Relaxed structures: LiRuF6

Biaxial strain was applied to LiRuF6 in the (0001) plane. Positive strain is tensile. The atoms and the rest of the lattice relaxed, so that the only stress is the imposed one.

LiRuF6 (P312), spin-polarized, relaxed in PBEsol (our DFT code):
{"group": "P312", "cell": {"a": 4.924, "c": 4.626}, "sites": [["F", "6l", 0.0301, 0.3537, 0.2642], ["Li", "1a", 0, 0, 0], ["Ru", "1d", "1/3", "2/3", 0.5]]}

LiRuF6 (P312), spin-polarized, relaxed in r2SCAN (our DFT code):
{"group": "P312", "cell": {"a": 4.865, "c": 4.6}, "sites": [["F", "6l", 0.0258, 0.3507, 0.2628], ["Li", "1a", 0, 0, 0], ["Ru", "1d", "1/3", "2/3", 0.5]]}

LiRuF6 (P312), spin-polarized, relaxed in r2SCAN-L (VASP):
{"group": "P312", "cell": {"a": 4.842, "c": 4.575}, "sites": [["F", "6l", 0.0215, 0.3469, 0.26], ["Li", "1a", 0, 0, 0], ["Ru", "1d", "1/3", "2/3", 0.5]]}

LiRuF6 (P312), -1.2% biaxial strain in the (0001) plane, spin-polarized, relaxed in HSE06 (our DFT code):
{"group": "P312", "cell": {"a": 4.894, "c": 4.68}, "sites": [["F", "6l", 0.0322, 0.3548, 0.2673], ["Li", "1a", 0, 0, 0], ["Ru", "1d", "1/3", "2/3", 0.5]]}

LiRuF6 (P312), -1.2% biaxial strain in the (0001) plane, spin-polarized, relaxed in PBEsol (our DFT code):
{"group": "P312", "cell": {"a": 4.865, "c": 4.654}, "sites": [["F", "6l", 0.0266, 0.3514, 0.2647], ["Li", "1a", 0, 0, 0], ["Ru", "1d", "1/3", "2/3", 0.5]]}

LiRuF6 (P312), -1.2% biaxial strain in the (0001) plane, spin-polarized, relaxed in r2SCAN (our DFT code):
{"group": "P312", "cell": {"a": 4.807, "c": 4.629}, "sites": [["F", "6l", 0.0224, 0.3485, 0.2632], ["Li", "1a", 0, 0, 0], ["Ru", "1d", "1/3", "2/3", 0.5]]}

LiRuF6 (P312), -1.2% biaxial strain in the (0001) plane, spin-polarized, relaxed in r2SCAN-L (VASP):
{"group": "P312", "cell": {"a": 4.784, "c": 4.605}, "sites": [["F", "6l", 0.0181, 0.345, 0.2603], ["Li", "1a", 0, 0, 0], ["Ru", "1d", "1/3", "2/3", 0.5]]}

LiRuF6 (P312), +1.2% biaxial strain in the (0001) plane, spin-polarized, relaxed in HSE06 (our DFT code):
{"group": "P312", "cell": {"a": 5.013, "c": 4.634}, "sites": [["F", "6l", 0.0389, 0.3595, 0.2668], ["Li", "1a", 0, 0, 0], ["Ru", "1d", "1/3", "2/3", 0.5]]}

LiRuF6 (P312), +1.2% biaxial strain in the (0001) plane, spin-polarized, relaxed in PBEsol (our DFT code):
{"group": "P312", "cell": {"a": 4.983, "c": 4.601}, "sites": [["F", "6l", 0.0335, 0.3561, 0.2638], ["Li", "1a", 0, 0, 0], ["Ru", "1d", "1/3", "2/3", 0.5]]}

LiRuF6 (P312), +1.2% biaxial strain in the (0001) plane, spin-polarized, relaxed in r2SCAN (our DFT code):
{"group": "P312", "cell": {"a": 4.924, "c": 4.574}, "sites": [["F", "6l", 0.0292, 0.3529, 0.2625], ["Li", "1a", 0, 0, 0], ["Ru", "1d", "1/3", "2/3", 0.5]]}

LiRuF6 (P312), +1.2% biaxial strain in the (0001) plane, spin-polarized, relaxed in r2SCAN-L (VASP):
{"group": "P312", "cell": {"a": 4.9, "c": 4.542}, "sites": [["F", "6l", 0.025, 0.349, 0.2594], ["Li", "1a", 0, 0, 0], ["Ru", "1d", "1/3", "2/3", 0.5]]}

LiRuF6 (P312), +2.4% biaxial strain in the (0001) plane, spin-polarized, relaxed in HSE06 (our DFT code):
{"group": "P312", "cell": {"a": 5.072, "c": 4.615}, "sites": [["F", "6l", 0.0421, 0.3619, 0.2666], ["Li", "1a", 0, 0, 0], ["Ru", "1d", "1/3", "2/3", 0.5]]}

LiRuF6 (P312), +2.4% biaxial strain in the (0001) plane, spin-polarized, relaxed in PBEsol (our DFT code):
{"group": "P312", "cell": {"a": 5.042, "c": 4.578}, "sites": [["F", "6l", 0.0368, 0.3585, 0.2634], ["Li", "1a", 0, 0, 0], ["Ru", "1d", "1/3", "2/3", 0.5]]}

LiRuF6 (P312), +2.4% biaxial strain in the (0001) plane, spin-polarized, relaxed in r2SCAN (our DFT code):
{"group": "P312", "cell": {"a": 4.982, "c": 4.55}, "sites": [["F", "6l", 0.0325, 0.3552, 0.2622], ["Li", "1a", 0, 0, 0], ["Ru", "1d", "1/3", "2/3", 0.5]]}

LiRuF6 (P312), +2.4% biaxial strain in the (0001) plane, spin-polarized, relaxed in r2SCAN-L (VASP):
{"group": "P312", "cell": {"a": 4.958, "c": 4.52}, "sites": [["F", "6l", 0.0282, 0.3513, 0.2592], ["Li", "1a", 0, 0, 0], ["Ru", "1d", "1/3", "2/3", 0.5]]}

LiRuF6 (P312), +2.4% biaxial strain in the (0001) plane, other dimensions held, spin-polarized, relaxed in HSE06 (our DFT code):
{"group": "P312", "cell": {"a": 5.072, "c": 4.656}, "sites": [["F", "6l", 0.0428, 0.3622, 0.2679], ["Li", "1a", 0, 0, 0], ["Ru", "1d", "1/3", "2/3", 0.5]]}

LiRuF6 (P312), +2.4% biaxial strain in the (0001) plane, other dimensions held, spin-polarized, relaxed in PBEsol (our DFT code):
{"group": "P312", "cell": {"a": 5.042, "c": 4.626}, "sites": [["F", "6l", 0.0376, 0.3587, 0.265], ["Li", "1a", 0, 0, 0], ["Ru", "1d", "1/3", "2/3", 0.5]]}

LiRuF6 (P312), +2.4% biaxial strain in the (0001) plane, other dimensions held, spin-polarized, relaxed in r2SCAN (our DFT code):
{"group": "P312", "cell": {"a": 4.982, "c": 4.6}, "sites": [["F", "6l", 0.0334, 0.3555, 0.2637], ["Li", "1a", 0, 0, 0], ["Ru", "1d", "1/3", "2/3", 0.5]]}

LiRuF6 (P312), +2.4% biaxial strain in the (0001) plane, other dimensions held, spin-polarized, relaxed in r2SCAN-L (VASP):
{"group": "P312", "cell": {"a": 4.958, "c": 4.575}, "sites": [["F", "6l", 0.0292, 0.3516, 0.2608], ["Li", "1a", 0, 0, 0], ["Ru", "1d", "1/3", "2/3", 0.5]]}
